Trigonal Hf3ZrCN3 from first principles

The starting structure is that of HfN (P6_3/mmc), with 1/4 of the N replaced by C and 1/4 of the Hf replaced by Zr in one ordered arrangement.

How was it computed?
We optimised the atoms and lattice with plane-wave r2SCAN in our DFT code, keeping the symmetry. For comparison we relaxed it with PBEsol (our DFT code).

Computing times, on virtual CPUs of a shared AMD EPYC server
Method | k-points | One run
r2SCAN (our DFT code) | 15×15×4 | 1.8 min on 1 CPU
PBEsol (our DFT code) | 15×15×4 | 66 s on 1 CPU
v2-sregTM (VASP) | 15×15×4 | not given
TPSS (VASP) | 15×15×4 | not given
HSE06 (our DFT code) | 12×12×3 | 63 s on 6 CPUs
One run is the wall time to compute the 8-atom cell from scratch, at fixed geometry with those k-points, plus any analysis of its bands, orbitals and charges, which differs between methods.

The formation energy's elemental references include diamond-cubic C. The resistivity is only the part that phonons cause in a perfect, ordered crystal, by the Boltzmann equation with harmonic phonons and no thermal expansion. In tests, half of 74 compounds measured 1.1 to 2 times r2SCAN's value, or 1.2 to 2.1 times PBEsol's, in part from their defects. A quarter measured more, carbides often several times as much, and a few about a third less than was computed. Spin-orbit coupling is left out, and can matter with Hf: in tests with Ta, W, Re, Ir and Pt, leaving it out put the resistivity 4 to 36% low. The mean over directions is the inverse of the mean conductivity, and is near a polycrystal's value.

Where are the atoms?
The crystal is trigonal, P3m1 (No. 156), with a = 3.178 Å, c = 10.945 Å. Its sites are C 1a (0, 0, 0.9995); N 1a (0, 0, 0.2520), 1a (0, 0, 0.5023), 1a (0, 0, 0.7462); Zr 1c (2/3, 1/3, 0.3754); Hf 1b (1/3, 2/3, 0.1215), 1c (2/3, 1/3, 0.8781), 1b (1/3, 2/3, 0.6249).

What is known of its stability?
At 0 K, r2SCAN finds no imaginary vibration in a supercell of 400 atoms.

What does the calculation predict?
Formation energy (eV/atom): r2SCAN gives −1.642, PBEsol gives −1.601
Volume per atom (Å³): r2SCAN gives 11.96, PBEsol gives 11.73
Resistivity from phonons at 300 K (mean over directions), in μΩ cm: r2SCAN gives 25.0, PBEsol gives 19.4
Bulk modulus (GPa): PBEsol gives 263

It has no band gap in r2SCAN, and the states at the Fermi level are mainly Hf d and Zr d. It has none in HSE06 either.